Relaxed structures: InGaP2

Films of InGaP2 with (100) faces were cut to different thicknesses. Each has the bulk's composition, and bare surfaces. Indices refer to the conventional cell of the ordered crystal (Pmn21). On the cubic axes of the simpler crystal in which Ga and In aren't told apart, (100) is of the type {110}. The in-plane lattice was held at the bulk's, and all atoms relaxed.

The (100) surface of InGaP2 (Pmn21), 4.0 Å film, relaxed in PBEsol (VASP):
8
Lattice="8.0199 0 0 0 5.6495 0 0 0 14.9946" pbc="T T F"
P 2.91 4.566 6.232
P 7.124 4.343 6.329
Ga 0.974 5.423 7.188
In 5.055 5.441 7.232
In 2.965 2.616 7.763
Ga 7.046 2.598 7.806
P 0.896 1.518 8.666
P 5.11 1.741 8.762

The (100) surface of InGaP2 (Pmn21), 6.0 Å film, relaxed in PBEsol (VASP):
12
Lattice="8.0199 0 0 0 5.6495 0 0 0 16.9892" pbc="T T F"
P 2.886 4.314 6.2
P 7.146 4.133 6.359
In 5.044 5.456 6.797
Ga 0.983 5.426 6.9
P 0.908 1.516 8.495
P 5.099 1.71 8.495
In 2.942 3.083 8.495
Ga 7.069 3.052 8.495
Ga 0.983 5.426 10.09
In 5.044 5.456 10.192
P 7.146 4.133 10.63
P 2.886 4.314 10.789

The (100) surface of InGaP2 (Pmn21), 8.0 Å film, relaxed in PBEsol (VASP):
16
Lattice="8.0199 0 0 0 5.6495 0 0 0 18.9838" pbc="T T F"
P 2.882 4.333 6.179
P 7.158 4.125 6.355
In 5.05 5.387 6.914
Ga 0.984 5.38 7
In 2.943 2.976 8.342
Ga 7.079 2.946 8.398
P 5.106 1.651 8.528
P 0.907 1.45 8.57
P 7.113 4.275 10.414
P 2.914 4.476 10.456
Ga 0.941 0.121 10.586
In 5.077 0.152 10.642
Ga 7.036 2.555 11.984
In 2.97 2.562 12.07
P 0.862 1.3 12.629
P 5.137 1.508 12.805

The (100) surface of InGaP2 (Pmn21), 10.0 Å film, relaxed in PBEsol (VASP):
20
Lattice="8.0199 0 0 0 5.6495 0 0 0 20.9784" pbc="T T F"
P 2.874 4.295 6.183
P 7.16 4.075 6.39
In 5.049 5.351 6.872
Ga 0.98 5.352 6.986
P 5.105 1.65 8.449
In 2.933 2.962 8.375
P 0.902 1.436 8.542
Ga 7.082 2.943 8.469
Ga 0.956 0.072 10.489
In 5.058 0.129 10.489
P 7.113 4.233 10.489
P 2.912 4.406 10.489
P 0.902 1.436 12.436
P 5.105 1.65 12.529
Ga 7.082 2.943 12.51
In 2.933 2.962 12.603
Ga 0.98 5.352 13.993
In 5.049 5.351 14.106
P 7.16 4.075 14.589
P 2.874 4.295 14.796
